Computed properties of SrCo3O4 (P4/mmm)

SrCo3O4 was derived from SrCu3O4 (P4/mmm) by replacing Cu by Co.

How was it computed?
VASP relaxed the cell in r2SCAN, with PBE PAW potentials (O, Co, Sr_sv), a 520 eV cutoff, Gaussian smearing of 0.1 eV. A copy was also relaxed with PBEsol (VASP) and the machine-learned potential MACE-MPA-0.

Computing times, on virtual CPUs of a shared Intel Xeon server
Method | k-points | One run
r2SCAN (VASP) | 7×7×11 | not given
PBEsol (VASP) | 7×7×11 | not given
MACE-MPA-0 | n/a | under 1 s on 1 CPU
PBEsol+DMFT (w2dynamics) | 12×8×8 | 18 min on 8 CPUs
One run is the wall time to compute the 8-atom cell from scratch, at fixed geometry with those k-points, plus any analysis of its bands, orbitals and charges, which differs between methods. DMFT's k-points and times are for primitive cells, which can have fewer atoms, and one run covers its bands and all the iterations of its loop.

In a related crystal, the spin moment per atom still moved on a denser k-mesh. r2SCAN tends to overstate a metal's moments. r2SCAN often misses the gap of magnetic compounds like this one. The density of states is a broadened average over interpolated bands, and can be 20% or more from the value at the Fermi level itself. The spins were started parallel, and another order may lie lower.

Where are the atoms?
The crystal is tetragonal (P4/mmm). Its primitive cell in fractional coordinates:
a, b, c = 5.546, 5.546, 3.509 Å; α, β, γ = 90°, 90°, 90°
O 0.2505 0.2505 0.5
O 0.7495 0.7495 0.5
O 0.7495 0.2505 0.5
O 0.2505 0.7495 0.5
Co 0.5 0.5 0.5
Co 0 0.5 0.5
Co 0.5 0 0.5
Sr 0 0 0

What does the calculation predict?
Property | Method and value
Formation energy (eV/atom) | r2SCAN gives −1.514
Spin moment per atom (μB) | r2SCAN gives 1.08, PBEsol gives 0.62
Volume per atom (Å³) | r2SCAN gives 13.49, MACE-MPA-0 gives 14.46
Bulk modulus (GPa) | MACE-MPA-0 gives 66
Density of states at E_F (states/eV per atom) | r2SCAN gives 0.28, PBEsol gives 1.25

It has no band gap in r2SCAN, and the states at the Fermi level are mainly Co d. The hybrid HSE06 in the program VASP has no result, as it failed a test of convergence. Dynamical mean-field theory (PBEsol+DMFT in w2dynamics; U = 8.1 eV and J = 0.88 eV on Co d; a static U of 8 eV on O p) describes the paramagnet at 600 K. Such results depend on U and J, and a gap is typically 0.6 eV off. The paramagnet is an insulator, whose states are 66% Co d just below the gap and 84% just above. It has a gap of about 2.5 eV and unscreened d moments of up to 2.9 μB.

What is known of its stability?
At 0 K, MACE-MPA-0 finds it unstable, with imaginary vibration at the zone centre (down to 44i cm⁻¹).